Crystal record: TaVO5 (Pnma)

The starting structure is Materials Project mp-18137.

VASP relaxed the atoms and the lattice in PBE+U, with PBE PAW potentials (O, V_pv, Ta_pv), a 520 eV cutoff, Gaussian smearing of 0.05 eV, U = 3.25 eV on V d and 2×4×3 k-points along the computed cell's own vectors. r2SCAN was run once at that geometry, with no U, from the same starting spins. The spins are collinear and spin–orbit coupling is left out, so no moment has an orbital part. An atom's moment is the part within a sphere round it, so the atoms' moments needn't add up to the cell's.

Computing times, on virtual CPUs of a shared server
Method | k-points | Work | Runs | Total CPU time
PBE+U (VASP) | 2×4×3 | 1 cell of 28 atoms, relaxed | 4 | 3.5 h
r2SCAN (VASP) | 2×4×3 | 1 cell of 28 atoms, fixed geometry | 1 | 83 min
A total includes any relaxation, mostly from another method's geometry, and further runs for band edges, spin states, other properties or references, whose cells and meshes can differ.

The PBE+U formation energy is against the pure elements, each relaxed by the same method but with no U on V. It includes the fitted corrections of Wang et al. (2021) that the Materials Project uses: −0.687 eV for each O and −1.700 eV for each V. In a test on known compounds, such values lay typically 0.05 eV per atom from measured enthalpies, and over 0.18 in one case of ten. It doesn't show whether the crystal is stable against other compounds.

Property | Method and value
Net spin moment of the 28-atom cell | PBE+U gives 0.00 μB, r2SCAN gives 0.00 μB
Formation energy | PBE+U gives −2.897 eV/atom
Volume | PBE+U gives 17.06 Å³ per atom

In PBE+U the state given has no atom with a moment of 0.1 μB or more, and a gap at the computed k-points. Its spins started with sizes of 3 μB on V. The crystal was first relaxed from a start with parallel spins, and two other patterns of signs were then tried at that geometry. Both ended with much the same moments as the first. An order that wasn't tried may lie lower. The relaxation kept the symmetry of the atoms and their starting spins. Any distortions of under 0.02 Å were then averaged out.

The crystal is orthorhombic, Pnma (No. 62), with a = 12.055 Å, b = 5.614 Å, c = 7.059 Å. These and the sites are of the conventional cell, and the computed one has 28 atoms.

Element | Site | Position | Spin moment in PBE+U (μB) | Spin moment in r2SCAN (μB)
O | 4c | 0.4239, 1/4, 0.3221 | 0.00 | 0.00
O | 4c | 0.2036, 1/4, 0.4722 | 0.00 | 0.00
O | 4b | 0, 0, 1/2 | 0.00 | 0.00
O | 8d | 0.1236, 0.0012, 0.1598 | 0.00 | 0.00
V | 4c | 0.1544, 3/4, 0.0302 | 0.00 | 0.00
Ta | 4c | 0.0585, 1/4, 0.3435 | 0.00 | 0.00

The measured lattice constant a is 11.86 Å (Chahboun et al., 1988), while PBE+U gives 12.055 Å. The measured lattice constant b is 5.516 Å (Chahboun et al., 1988), while PBE+U gives 5.614 Å. The measured lattice constant c is 6.928 Å (Chahboun et al., 1988), while PBE+U gives 7.059 Å.